Relaxed structures: ThNi2

In ThNi2, every Ni atom was replaced by Co, Cu, Zn or Au. Each began in the structure of ThNi2, and the atoms and the lattice relaxed within its symmetry.

ThNi2 (P6/mmm), relaxed in r2SCAN (our DFT code):
{"group": "P6/mmm", "cell": {"a": 4.075, "c": 3.778}, "sites": [["Ni", "2d", "1/3", "2/3", 0.5], ["Th", "1a", 0, 0, 0]]}

ThNi2 (P6/mmm), relaxed in rVV10 (our DFT code):
{"group": "P6/mmm", "cell": {"a": 4.141, "c": 3.803}, "sites": [["Ni", "2d", "1/3", "2/3", 0.5], ["Th", "1a", 0, 0, 0]]}

ThNi2 (P6/mmm), relaxed in r2SCAN+rVV10 (our DFT code):
{"group": "P6/mmm", "cell": {"a": 4.061, "c": 3.757}, "sites": [["Ni", "2d", "1/3", "2/3", 0.5], ["Th", "1a", 0, 0, 0]]}

ThCo2 (P6/mmm), relaxed in PBEsol (VASP):
{"group": "P6/mmm", "cell": {"a": 3.935, "c": 3.826}, "sites": [["Co", "2d", "1/3", "2/3", 0.5], ["Th", "1a", 0, 0, 0]]}

ThCo2 (P6/mmm), relaxed in rVV10 (our DFT code):
{"group": "P6/mmm", "cell": {"a": 4.023, "c": 3.918}, "sites": [["Co", "2d", "1/3", "2/3", 0.5], ["Th", "1a", 0, 0, 0]]}

ThCo2 (P6/mmm), relaxed in r2SCAN+rVV10 (our DFT code):
{"group": "P6/mmm", "cell": {"a": 3.948, "c": 3.858}, "sites": [["Co", "2d", "1/3", "2/3", 0.5], ["Th", "1a", 0, 0, 0]]}

ThCu2 (P6/mmm), unstable to distortion according to a learned potential, relaxed in r2SCAN (our DFT code):
{"group": "P6/mmm", "cell": {"a": 4.359, "c": 3.499}, "sites": [["Cu", "2d", "1/3", "2/3", 0.5], ["Th", "1a", 0, 0, 0]]}

ThCu2 (P6/mmm), unstable to distortion according to a learned potential, relaxed in rVV10 (our DFT code):
{"group": "P6/mmm", "cell": {"a": 4.416, "c": 3.538}, "sites": [["Cu", "2d", "1/3", "2/3", 0.5], ["Th", "1a", 0, 0, 0]]}

ThCu2 (P6/mmm), unstable to distortion according to a learned potential, relaxed in r2SCAN+rVV10 (our DFT code):
{"group": "P6/mmm", "cell": {"a": 4.347, "c": 3.466}, "sites": [["Cu", "2d", "1/3", "2/3", 0.5], ["Th", "1a", 0, 0, 0]]}

ThZn2 (P6/mmm), unstable to distortion according to a learned potential, relaxed in r2SCAN (our DFT code):
{"group": "P6/mmm", "cell": {"a": 4.521, "c": 3.631}, "sites": [["Th", "1a", 0, 0, 0], ["Zn", "2d", "1/3", "2/3", 0.5]]}

ThZn2 (P6/mmm), unstable to distortion according to a learned potential, relaxed in PBEsol (VASP):
{"group": "P6/mmm", "cell": {"a": 4.506, "c": 3.526}, "sites": [["Th", "1a", 0, 0, 0], ["Zn", "2d", "1/3", "2/3", 0.5]]}

ThZn2 (P6/mmm), unstable to distortion according to a learned potential, relaxed in rVV10 (our DFT code):
{"group": "P6/mmm", "cell": {"a": 4.584, "c": 3.629}, "sites": [["Th", "1a", 0, 0, 0], ["Zn", "2d", "1/3", "2/3", 0.5]]}

ThZn2 (P6/mmm), unstable to distortion according to a learned potential, relaxed in r2SCAN+rVV10 (our DFT code):
{"group": "P6/mmm", "cell": {"a": 4.509, "c": 3.593}, "sites": [["Th", "1a", 0, 0, 0], ["Zn", "2d", "1/3", "2/3", 0.5]]}

ThAu2 (P6/mmm), relaxed in rVV10 (our DFT code):
{"group": "P6/mmm", "cell": {"a": 4.868, "c": 3.448}, "sites": [["Au", "2d", "1/3", "2/3", 0.5], ["Th", "1a", 0, 0, 0]]}

ThAu2 (P6/mmm), relaxed in r2SCAN+rVV10 (our DFT code):
{"group": "P6/mmm", "cell": {"a": 4.763, "c": 3.411}, "sites": [["Au", "2d", "1/3", "2/3", 0.5], ["Th", "1a", 0, 0, 0]]}

ThZn2 (P6/mmm), held on the lattice of ThNi2, relaxed in r2SCAN (our DFT code):
{"group": "P6/mmm", "cell": {"a": 4.075, "c": 3.779}, "sites": [["Th", "1a", 0, 0, 0], ["Zn", "2d", "1/3", "2/3", 0.5]]}

ThZn2 (P6/mmm), held on the lattice of ThNi2, relaxed in PBEsol (VASP):
{"group": "P6/mmm", "cell": {"a": 4.051, "c": 3.723}, "sites": [["Th", "1a", 0, 0, 0], ["Zn", "2d", "1/3", "2/3", 0.5]]}

ThZn2 (P6/mmm), held on the lattice of ThNi2, relaxed in rVV10 (our DFT code):
{"group": "P6/mmm", "cell": {"a": 4.141, "c": 3.803}, "sites": [["Th", "1a", 0, 0, 0], ["Zn", "2d", "1/3", "2/3", 0.5]]}

ThZn2 (P6/mmm), held on the lattice of ThNi2, relaxed in r2SCAN+rVV10 (our DFT code):
{"group": "P6/mmm", "cell": {"a": 4.061, "c": 3.757}, "sites": [["Th", "1a", 0, 0, 0], ["Zn", "2d", "1/3", "2/3", 0.5]]}
